Relaxed structures: InGaAsSb

In InGaAsSb, every As atom was replaced by N or P. Each began in the structure of InGaAsSb, and the atoms and the lattice relaxed within its symmetry.

InGaAsSb (R3m), relaxed in PBEsol:
{"group": "R3m", "cell": {"a": 4.311, "c": 42.446}, "sites": [["As", "3a", 0, 0, 0.2546], ["As", "3a", 0, 0, 0.7454], ["Ga", "3a", 0, 0, 0.6877], ["Ga", "3a", 0, 0, 0.9376], ["In", "3a", 0, 0, 0.1927], ["In", "3a", 0, 0, 0.4328], ["Sb", "3a", 0, 0, 0.0002], ["Sb", "3a", 0, 0, 0.499]]}

InGaAsSb (R3m), relaxed in r2SCAN:
{"group": "R3m", "cell": {"a": 4.328, "c": 42.608}, "sites": [["As", "3a", 0, 0, 0.2546], ["As", "3a", 0, 0, 0.7455], ["Ga", "3a", 0, 0, 0.0622], ["Ga", "3a", 0, 0, 0.3123], ["In", "3a", 0, 0, 0.5672], ["In", "3a", 0, 0, 0.8074], ["Sb", "3a", 0, 0, 0.501], ["Sb", "3a", 0, 0, 0.9997]]}

InGaAsSb (R3m), relaxed in HISS:
{"group": "R3m", "cell": {"a": 4.298, "c": 42.316}, "sites": [["As", "3a", 0, 0, 0.2542], ["As", "3a", 0, 0, 0.7456], ["Ga", "3a", 0, 0, 0.6878], ["Ga", "3a", 0, 0, 0.9378], ["In", "3a", 0, 0, 0.1923], ["In", "3a", 0, 0, 0.4329], ["Sb", "3a", 0, 0, 0.0003], ["Sb", "3a", 0, 0, 0.499]]}

InGaAsSb (R3m), relaxed in HSE06:
{"group": "R3m", "cell": {"a": 4.329, "c": 42.618}, "sites": [["As", "3a", 0, 0, 0.2543], ["As", "3a", 0, 0, 0.7456], ["Ga", "3a", 0, 0, 0.6878], ["Ga", "3a", 0, 0, 0.9377], ["In", "3a", 0, 0, 0.1924], ["In", "3a", 0, 0, 0.4329], ["Sb", "3a", 0, 0, 0.0003], ["Sb", "3a", 0, 0, 0.499]]}

InGaNSb (R3m), unstable to distortion according to a learned potential, relaxed in PBEsol:
{"group": "R3m", "cell": {"a": 3.303, "c": 50.475}, "sites": [["Ga", "3a", 0, 0, 0.0663], ["Ga", "3a", 0, 0, 0.2968], ["In", "3a", 0, 0, 0.5737], ["In", "3a", 0, 0, 0.7898], ["N", "3a", 0, 0, 0.2596], ["N", "3a", 0, 0, 0.7392], ["Sb", "3a", 0, 0, 0.0069], ["Sb", "3a", 0, 0, 0.5177]]}

InGaNSb (R3m), unstable to distortion according to a learned potential, relaxed in r2SCAN:
{"group": "R3m", "cell": {"a": 3.387, "c": 50.377}, "sites": [["Ga", "3a", 0, 0, 0.0655], ["Ga", "3a", 0, 0, 0.2989], ["In", "3a", 0, 0, 0.5768], ["In", "3a", 0, 0, 0.7883], ["N", "3a", 0, 0, 0.2622], ["N", "3a", 0, 0, 0.7358], ["Sb", "3a", 0, 0, 0.0017], ["Sb", "3a", 0, 0, 0.5209]]}

InGaNSb (R3m), unstable to distortion according to a learned potential, relaxed in HISS:
{"group": "R3m", "cell": {"a": 3.338, "c": 51.385}, "sites": [["Ga", "3a", 0, 0, 0.704], ["Ga", "3a", 0, 0, 0.9313], ["In", "3a", 0, 0, 0.2073], ["In", "3a", 0, 0, 0.4247], ["N", "3a", 0, 0, 0.2632], ["N", "3a", 0, 0, 0.7398], ["Sb", "3a", 0, 0, 0.0006], ["Sb", "3a", 0, 0, 0.4792]]}

InGaNSb (R3m), unstable to distortion according to a learned potential, relaxed in HSE06:
{"group": "R3m", "cell": {"a": 3.36, "c": 51.493}, "sites": [["Ga", "3a", 0, 0, 0.7039], ["Ga", "3a", 0, 0, 0.9311], ["In", "3a", 0, 0, 0.2077], ["In", "3a", 0, 0, 0.4249], ["N", "3a", 0, 0, 0.2627], ["N", "3a", 0, 0, 0.7399], ["Sb", "3a", 0, 0, 0.0001], ["Sb", "3a", 0, 0, 0.4797]]}

InGaPSb (R3m), relaxed in PBEsol:
{"group": "R3m", "cell": {"a": 4.229, "c": 41.825}, "sites": [["Ga", "3a", 0, 0, 0.6889], ["Ga", "3a", 0, 0, 0.9367], ["In", "3a", 0, 0, 0.1943], ["In", "3a", 0, 0, 0.4314], ["P", "3a", 0, 0, 0.2548], ["P", "3a", 0, 0, 0.7453], ["Sb", "3a", 0, 0, 0.0001], ["Sb", "3a", 0, 0, 0.4985]]}

InGaPSb (R3m), relaxed in HISS:
{"group": "R3m", "cell": {"a": 4.22, "c": 41.681}, "sites": [["Ga", "3a", 0, 0, 0.689], ["Ga", "3a", 0, 0, 0.937], ["In", "3a", 0, 0, 0.1936], ["In", "3a", 0, 0, 0.4316], ["P", "3a", 0, 0, 0.2543], ["P", "3a", 0, 0, 0.7454], ["Sb", "3a", 0, 0, 0.0003], ["Sb", "3a", 0, 0, 0.4987]]}

InGaPSb (R3m), relaxed in HSE06:
{"group": "R3m", "cell": {"a": 4.249, "c": 41.966}, "sites": [["Ga", "3a", 0, 0, 0.0631], ["Ga", "3a", 0, 0, 0.311], ["In", "3a", 0, 0, 0.5684], ["In", "3a", 0, 0, 0.8063], ["P", "3a", 0, 0, 0.2546], ["P", "3a", 0, 0, 0.7456], ["Sb", "3a", 0, 0, 0.5014], ["Sb", "3a", 0, 0, 0.9997]]}

InGaPSb (R3m), held on the lattice of InGaAsSb, relaxed in PBEsol:
{"group": "R3m", "cell": {"a": 4.311, "c": 42.446}, "sites": [["Ga", "3a", 0, 0, 0.689], ["Ga", "3a", 0, 0, 0.9368], ["In", "3a", 0, 0, 0.194], ["In", "3a", 0, 0, 0.4314], ["P", "3a", 0, 0, 0.2545], ["P", "3a", 0, 0, 0.7453], ["Sb", "3a", 0, 0, 0.0004], ["Sb", "3a", 0, 0, 0.4988]]}

InGaPSb (R3m), held on the lattice of InGaAsSb, relaxed in r2SCAN:
{"group": "R3m", "cell": {"a": 4.328, "c": 42.606}, "sites": [["Ga", "3a", 0, 0, 0.0629], ["Ga", "3a", 0, 0, 0.311], ["In", "3a", 0, 0, 0.5685], ["In", "3a", 0, 0, 0.8064], ["P", "3a", 0, 0, 0.2548], ["P", "3a", 0, 0, 0.7458], ["Sb", "3a", 0, 0, 0.5011], ["Sb", "3a", 0, 0, 0.9995]]}

InGaPSb (R3m), held on the lattice of InGaAsSb, relaxed in HISS:
{"group": "R3m", "cell": {"a": 4.298, "c": 42.317}, "sites": [["Ga", "3a", 0, 0, 0.6891], ["Ga", "3a", 0, 0, 0.9371], ["In", "3a", 0, 0, 0.1933], ["In", "3a", 0, 0, 0.4317], ["P", "3a", 0, 0, 0.254], ["P", "3a", 0, 0, 0.7454], ["Sb", "3a", 0, 0, 0.0005], ["Sb", "3a", 0, 0, 0.4989]]}

InGaPSb (R3m), held on the lattice of InGaAsSb, relaxed in HSE06:
{"group": "R3m", "cell": {"a": 4.33, "c": 42.614}, "sites": [["Ga", "3a", 0, 0, 0.063], ["Ga", "3a", 0, 0, 0.3109], ["In", "3a", 0, 0, 0.5684], ["In", "3a", 0, 0, 0.8066], ["P", "3a", 0, 0, 0.2546], ["P", "3a", 0, 0, 0.746], ["Sb", "3a", 0, 0, 0.5011], ["Sb", "3a", 0, 0, 0.9995]]}
